Relaxed structures: Rb2CaMgF6

Hydrostatic pressure was applied to Rb2CaMgF6. The atoms and the lattice relaxed at each pressure.

Rb2CaMgF6 (Fm-3m), relaxed in HSE06 (our DFT code):
{"group": "Fm-3m", "cell": {"a": 8.535}, "sites": [["Ca", "4a", 0, 0, 0], ["F", "24e", 0, 0, 0.2639], ["Mg", "4b", 0, 0, 0.5], ["Rb", "8c", 0.25, 0.25, 0.25]]}

Rb2CaMgF6 (Fm-3m), relaxed in PBEsol (GPAW):
{"group": "Fm-3m", "cell": {"a": 8.476}, "sites": [["Ca", "4a", 0, 0, 0], ["F", "24e", 0, 0, 0.2631], ["Mg", "4b", 0, 0, 0.5], ["Rb", "8c", 0.25, 0.25, 0.25]]}

Rb2CaMgF6 (Fm-3m), relaxed in LDA (VASP):
{"group": "Fm-3m", "cell": {"a": 8.297}, "sites": [["Ca", "4a", 0, 0, 0], ["F", "24e", 0, 0, 0.2634], ["Mg", "4b", 0, 0, 0.5], ["Rb", "8c", 0.25, 0.25, 0.25]]}

Rb2CaMgF6 (Fm-3m), relaxed in HISS (our DFT code):
{"group": "Fm-3m", "cell": {"a": 8.499}, "sites": [["Ca", "4a", 0, 0, 0], ["F", "24e", 0, 0, 0.264], ["Mg", "4b", 0, 0, 0.5], ["Rb", "8c", 0.25, 0.25, 0.25]]}

Rb2CaMgF6 (Fm-3m), at 1.5 GPa, relaxed in HSE06 (our DFT code):
{"group": "Fm-3m", "cell": {"a": 8.468}, "sites": [["Ca", "4a", 0, 0, 0], ["F", "24e", 0, 0, 0.2639], ["Mg", "4b", 0, 0, 0.5], ["Rb", "8c", 0.25, 0.25, 0.25]]}

Rb2CaMgF6 (Fm-3m), at 1.5 GPa, relaxed in PBEsol (GPAW):
{"group": "Fm-3m", "cell": {"a": 8.412}, "sites": [["Ca", "4a", 0, 0, 0], ["F", "24e", 0, 0, 0.2632], ["Mg", "4b", 0, 0, 0.5], ["Rb", "8c", 0.25, 0.25, 0.25]]}

Rb2CaMgF6 (Fm-3m), at 1.5 GPa, relaxed in r2SCAN (our DFT code):
{"group": "Fm-3m", "cell": {"a": 8.419}, "sites": [["Ca", "4a", 0, 0, 0], ["F", "24e", 0, 0, 0.264], ["Mg", "4b", 0, 0, 0.5], ["Rb", "8c", 0.25, 0.25, 0.25]]}

Rb2CaMgF6 (Fm-3m), at 1.5 GPa, relaxed in HISS (our DFT code):
{"group": "Fm-3m", "cell": {"a": 8.434}, "sites": [["Ca", "4a", 0, 0, 0], ["F", "24e", 0, 0, 0.264], ["Mg", "4b", 0, 0, 0.5], ["Rb", "8c", 0.25, 0.25, 0.25]]}

Rb2CaMgF6 (Fm-3m), at 1.5 GPa, relaxed in LDA (SIESTA):
{"group": "Fm-3m", "cell": {"a": 8.265}, "sites": [["Ca", "4a", 0, 0, 0], ["F", "24e", 0, 0, 0.2627], ["Mg", "4b", 0, 0, 0.5], ["Rb", "8c", 0.25, 0.25, 0.25]]}

Rb2CaMgF6 (Fm-3m), at 3 GPa, relaxed in HSE06 (our DFT code):
{"group": "Fm-3m", "cell": {"a": 8.408}, "sites": [["Ca", "4a", 0, 0, 0], ["F", "24e", 0, 0, 0.2639], ["Mg", "4b", 0, 0, 0.5], ["Rb", "8c", 0.25, 0.25, 0.25]]}

Rb2CaMgF6 (Fm-3m), at 3 GPa, relaxed in PBEsol (GPAW):
{"group": "Fm-3m", "cell": {"a": 8.355}, "sites": [["Ca", "4a", 0, 0, 0], ["F", "24e", 0, 0, 0.2632], ["Mg", "4b", 0, 0, 0.5], ["Rb", "8c", 0.25, 0.25, 0.25]]}

Rb2CaMgF6 (Fm-3m), at 3 GPa, relaxed in r2SCAN (our DFT code):
{"group": "Fm-3m", "cell": {"a": 8.363}, "sites": [["Ca", "4a", 0, 0, 0], ["F", "24e", 0, 0, 0.264], ["Mg", "4b", 0, 0, 0.5], ["Rb", "8c", 0.25, 0.25, 0.25]]}

Rb2CaMgF6 (Fm-3m), at 3 GPa, relaxed in HISS (our DFT code):
{"group": "Fm-3m", "cell": {"a": 8.377}, "sites": [["Ca", "4a", 0, 0, 0], ["F", "24e", 0, 0, 0.264], ["Mg", "4b", 0, 0, 0.5], ["Rb", "8c", 0.25, 0.25, 0.25]]}

Rb2CaMgF6 (Fm-3m), at 3 GPa, relaxed in LDA (SIESTA):
{"group": "Fm-3m", "cell": {"a": 8.221}, "sites": [["Ca", "4a", 0, 0, 0], ["F", "24e", 0, 0, 0.2627], ["Mg", "4b", 0, 0, 0.5], ["Rb", "8c", 0.25, 0.25, 0.25]]}

Rb2CaMgF6 (Fm-3m), at 4.5 GPa, relaxed in HSE06 (our DFT code):
{"group": "Fm-3m", "cell": {"a": 8.354}, "sites": [["Ca", "4a", 0, 0, 0], ["F", "24e", 0, 0, 0.2639], ["Mg", "4b", 0, 0, 0.5], ["Rb", "8c", 0.25, 0.25, 0.25]]}

Rb2CaMgF6 (Fm-3m), at 4.5 GPa, relaxed in PBEsol (GPAW):
{"group": "Fm-3m", "cell": {"a": 8.302}, "sites": [["Ca", "4a", 0, 0, 0], ["F", "24e", 0, 0, 0.2631], ["Mg", "4b", 0, 0, 0.5], ["Rb", "8c", 0.25, 0.25, 0.25]]}

Rb2CaMgF6 (Fm-3m), at 4.5 GPa, relaxed in r2SCAN (our DFT code):
{"group": "Fm-3m", "cell": {"a": 8.313}, "sites": [["Ca", "4a", 0, 0, 0], ["F", "24e", 0, 0, 0.264], ["Mg", "4b", 0, 0, 0.5], ["Rb", "8c", 0.25, 0.25, 0.25]]}

Rb2CaMgF6 (Fm-3m), at 4.5 GPa, relaxed in LDA (VASP):
{"group": "Fm-3m", "cell": {"a": 8.153}, "sites": [["Ca", "4a", 0, 0, 0], ["F", "24e", 0, 0, 0.2634], ["Mg", "4b", 0, 0, 0.5], ["Rb", "8c", 0.25, 0.25, 0.25]]}

Rb2CaMgF6 (Fm-3m), at 4.5 GPa, relaxed in HISS (our DFT code):
{"group": "Fm-3m", "cell": {"a": 8.324}, "sites": [["Ca", "4a", 0, 0, 0], ["F", "24e", 0, 0, 0.264], ["Mg", "4b", 0, 0, 0.5], ["Rb", "8c", 0.25, 0.25, 0.25]]}
